Monoclinic Ti2IrCu from first principles

This crystal was built from Ti2CoCu (P21/m; itself made from TiCu by substitution) by replacing Co by Ir.

The geometry is from LDA (420 eV cutoff) under symmetry constraints. Values from the machine-learned potential PET-OMat-S and r2SCAN follow a separate relaxation.

Computing times, on virtual CPUs of a shared Intel Xeon (Granite Rapids) server
Method | k-points | One run
LDA | 7×13×7 | 3.1 min on 2 CPUs
r2SCAN | 7×13×7 | 2.4 min on 2 CPUs
PET-OMat-S | n/a | under 1 s on 1 CPU
One run is the wall time to compute the 8-atom cell from scratch, at fixed geometry with those k-points, plus any analysis of its bands, orbitals and charges, which differs between methods.

The density of states is a broadened average over interpolated bands, and can be 20% or more from the value at the Fermi level itself.

Property | LDA | PET-OMat-S | r2SCAN
Formation energy (eV/atom) | −0.369 | −0.379 | −0.395
Volume per atom (Å³) | 13.99 | 15.02 | 14.84
Bulk modulus (GPa) | n/a | 140 | n/a
Density of states at E_F (states/eV per atom) | 0.90 | n/a | 0.88
Highest phonon at Γ (cm⁻¹) | 293 | 282 | n/a

It has no band gap in LDA.

At 0 K, LDA finds no imaginary vibration at the zone centre.

The crystal is monoclinic (P21/m). Its primitive cell in fractional coordinates:
a, b, c = 6.374, 3.009, 6.669 Å; α, β, γ = 90°, 118.91°, 90°
Ti 0.7009 0.75 0.6525
Ti 0.2991 0.25 0.3475
Ti 0.2012 0.75 0.64
Ti 0.7988 0.25 0.36
Ir 0.9329 0.75 0.1442
Ir 0.0671 0.25 0.8558
Cu 0.4446 0.75 0.1186
Cu 0.5554 0.25 0.8814